La2ScAlO6 (P4/mcc)

La2ScAlO6 was modelled from La2ScAlO6 (I4/m; itself made from LaAlO3 by substitution) by rearranging the Al and Sc atoms into a pattern of space group P4/mcc.

VASP relaxed the cell in PBEsol, with PBE PAW potentials (O, Al, Sc_sv, La), a 520 eV cutoff, Gaussian smearing of 0.02 eV. A copy was also relaxed with the machine-learned potential SevenNet-0.

Computing times, on virtual CPUs of a shared server
Method | k-points | One run
PBEsol (VASP) | 4×4×3 | 4.6 min on 2 CPUs
SevenNet-0 | n/a | under 1 s on 1 CPU
One run is the wall time to compute the 20-atom cell from scratch, at fixed geometry with those k-points, plus any analysis of its bands, orbitals and charges, which differs between methods.

A machine-learned potential finds that this structure, once disturbed, distorts and gains at least 15 meV per atom.

The crystal is tetragonal (P4/mcc). Its primitive cell in extended XYZ format, in Å:
20
Lattice="0 0 -5.4661 -5.4661 0 0 0 7.9514 0" pbc="T T T"
O -3.795 3.976 -1.039
O -0.934 0 -3.9
O -4.427 0 -1.671
O -1.566 3.976 -4.532
O -3.795 0 -4.532
O -0.934 3.976 -1.671
O -4.427 3.976 -3.9
O -1.566 0 -1.039
O -5.414 5.964 -0.053
O -2.681 1.988 -2.786
O -5.414 1.988 -0.053
O -2.681 5.964 -2.786
Al -5.414 0 -0.053
Al -5.414 3.976 -0.053
Sc -2.681 3.976 -2.786
Sc -2.681 0 -2.786
La -2.681 1.988 -0.053
La -5.414 5.964 -2.786
La -5.414 1.988 -2.786
La -2.681 5.964 -0.053

Method | Band gap (eV) | Formation energy (eV/atom) | Volume per atom (Å³) | Harmonic-mean electron mass (m_e)
PBEsol | 3.27 | −3.502 | 11.88 | 0.669
SevenNet-0 | n/a | −3.412 | 12.28 | n/a

In PBEsol the gap is direct in this ordered cell; the valence edge is mainly O p; the conduction edge is mainly La d.

At 0 K, SevenNet-0 finds it unstable, with imaginary vibration at the zone centre (down to 136i cm⁻¹). In PBEsol another ordering, of space group I4/m, lies 22 meV/atom lower.